Nb2RhCo2 (P4/mbm)

The starting structure is a calculated one from the Alexandria database (agm002969882).

We optimised the atoms and lattice with plane-wave r2SCAN in our DFT code, keeping the symmetry. We then ran the hybrid HSE06 (our DFT code) on the result. For comparison we relaxed it with PBEsol (our DFT code) and the machine-learned potential SevenNet-0.

Computing times, on virtual CPUs of a shared AMD EPYC server
Method | k-points | One run
r2SCAN (our DFT code) | 5×5×10 | 44 s on 1 CPU
r2SCAN (GPAW) | 5×5×10 | not given
PBEsol (our DFT code) | 5×5×10 | 35 s on 1 CPU
r2SCAN (our DFT code, second run) | 5×5×10 | 37 s on 1 CPU
HSE06 (our DFT code) | 5×5×10 | 56 s on 8 CPUs
HSEsol (our DFT code) | 5×5×10 | 76 s on 8 CPUs
SevenNet-0 | n/a | under 1 s on 1 CPU
One run is the wall time to compute the 10-atom cell from scratch, at fixed geometry with those k-points, plus any analysis of its bands, orbitals and charges, which differs between methods.

The properties listed below are for a state with no moment on Co. HSE06 tends to make a metal's bands too wide and its moments too large, so a GGA is often nearer to measurement. The density of states is a broadened average over interpolated bands, and can be 20% or more from the value at the Fermi level itself.

data_Nb2RhCo2
_symmetry_space_group_name_H-M 'P4/mbm'
_symmetry_Int_Tables_number 127
_cell_length_a 6.794
_cell_length_b 6.794
_cell_length_c 3.002
_cell_angle_alpha 90
_cell_angle_beta 90
_cell_angle_gamma 90
loop_
_atom_site_label
_atom_site_fract_x
_atom_site_fract_y
_atom_site_fract_z
Co1 0.1275 0.3725 0.5
Nb1 0.3252 0.1748 0
Rh1 0 0 0.5

Property | Method and value
Formation energy (eV/atom) | r2SCAN gives −0.196, PBEsol gives −0.284, SevenNet-0 gives −0.206
Volume per atom (Å³) | r2SCAN gives 13.86, PBEsol gives 13.64, SevenNet-0 gives 14.40
Bulk modulus (GPa) | PBEsol gives 245, SevenNet-0 gives 213
Density of states at E_F (states/eV per atom) | r2SCAN gives 0.76, HSE06 gives 0.50, PBEsol gives 0.81
Shear modulus (GPa) | PBEsol gives 98, SevenNet-0 gives 31
Debye temperature from elasticity (K) | PBEsol gives 440, SevenNet-0 gives 254
Highest phonon at Γ (cm⁻¹) | PBEsol gives 325, SevenNet-0 gives 284

It has no band gap in r2SCAN, and the states at the Fermi level are mainly Co d and Nb d. It has none in HSE06 or HSEsol either.

At 0 K, PBEsol finds no imaginary vibration at the zone centre, though SevenNet-0 finds it unstable, with imaginary vibration in a supercell of 20 atoms (down to 130i cm⁻¹).